YAg3Sb2 (P-3m1)

YAg3Sb2 was built from LaAg3Sb2 (P-3m1) by replacing La by Y.

Structure relaxed by PBEsol in the program VASP. Also run on that structure: the hybrid HSE06 (VASP). Relaxed separately: the machine-learned potential SevenNet-0 and r2SCAN (VASP).

Computing times, on virtual CPUs of a shared Intel Xeon server
Method | k-points | One run
PBEsol (VASP) | 9×9×5 | 1.7 min on 1 CPU
r2SCAN (VASP) | 9×9×5 | 2.8 min on 2 CPUs
mTASK (VASP) | 9×9×5 | 25 min on 1 CPU
HSE06 (VASP) | 8×8×6 | 15 min on 16 CPUs
SevenNet-0 | n/a | under 1 s on 1 CPU
One run is the wall time to compute the 6-atom cell from scratch, at fixed geometry with those k-points, plus any analysis of its bands, orbitals and charges, which differs between methods. HSE06 (VASP) takes its exact exchange from every second k-point along each axis.

A machine-learned potential finds that this structure, once disturbed, distorts and gains at least 14 meV per atom. HSE06 tends to make a metal's bands too wide and its moments too large, so a GGA is often nearer to measurement. The density of states is a broadened average over interpolated bands, and can be 20% or more from the value at the Fermi level itself.

The crystal is trigonal, P-3m1 (No. 164), with a = 4.580 Å, c = 7.135 Å. Its sites are Ag 1b (0, 0, 1/2), 2d (1/3, 2/3, 0.349); Sb 2d (2/3, 1/3, 0.228); Y 1a (0, 0, 0).

Property | Method and value
Formation energy (eV/atom) | PBEsol gives −0.349, SevenNet-0 gives −0.349, r2SCAN gives −0.396
Volume per atom (Å³) | PBEsol gives 21.61, SevenNet-0 gives 22.90, r2SCAN gives 22.71
Density of states at E_F (states/eV per atom) | PBEsol gives 0.12, HSE06 gives 0.03

It has no band gap in PBEsol, and the states at the Fermi level are mainly Y d, Sb p and Ag d. It has none in HSE06 either. mTASK in the program VASP disagrees on the band gap, giving 0.26 eV.

At 0 K, SevenNet-0 finds almost no stiffness against one strain.